Trigonal Na3IF2 from first principles

Na3IF2 was derived from Na3HF2 (P-3m1) by replacing H by I.

How was it computed?
We optimised the atoms and lattice with plane-wave HSE06 in our DFT code, keeping the symmetry. We then ran RPA@r2SCAN (VASP) on the result. For comparison we relaxed it with r2SCAN (our DFT code).

Computing times, on virtual CPUs of a shared AMD EPYC server
Method | k-points | One run
HSE06 (our DFT code) | 8×8×3 | 36 s on 2 CPUs
HSE06 (VASP) | 4×4×2 | not given
r2SCAN (our DFT code) | 8×8×3 | 21 s on 1 CPU
r2SCAN+rVV10 (VASP) | 8×8×3 | not given
B1WC (VASP) | 4×4×2 | not given
RPA@r2SCAN (VASP) | n/a | not given
One run is the wall time to compute the 6-atom cell from scratch, at fixed geometry with those k-points, plus any analysis of its bands, orbitals and charges, which differs between methods. Semilocal runs correct the energies, forces and stresses of HSE06 (VASP) and B1WC (VASP) for a coarse k-mesh, and a single run's time leaves them out. The RPA's time for a cell covers about twenty starts of its program, on the primitive cell and several k-meshes, which count as one run.

Spin-orbit coupling is left out of the properties listed below, though the crystal holds I. The formation energy's elemental references include the I2 molecule. The RPA's numerical error is about 5 meV per atom in a crystal with a clear gap and 15 in one without, or at times three times that, so it doesn't resolve smaller differences.

What does the calculation predict?
Property | HSE06 | r2SCAN | RPA@r2SCAN
Band gap (eV) | 2.18 | 1.81 | n/a
Formation energy (eV/atom) | −2.174 | −2.290 | −2.343
Volume per atom (Å³) | 18.94 | 18.47 | n/a
Harmonic-mean electron mass (m_e) | n/a | 0.480 | n/a

In HSE06 the gap is direct; the valence edge is mainly I p; the conduction edge is mainly Na s. SOGGA11 in the program VASP disagrees on the volume per atom, giving 21.74 Å³. LDA in the program Quantum ESPRESSO disagrees on the band gap, giving 0.82 eV.

What is known of its stability?
At 0 K, HSE06 finds no imaginary vibration at the zone centre.

Where are the atoms?
The crystal is trigonal, P-3m1 (No. 164), with a = 3.804 Å, c = 9.065 Å. Its sites are I 1b (0, 0, 1/2); F 2d (2/3, 1/3, 0.130); Na 1a (0, 0, 0), 2d (1/3, 2/3, 0.264).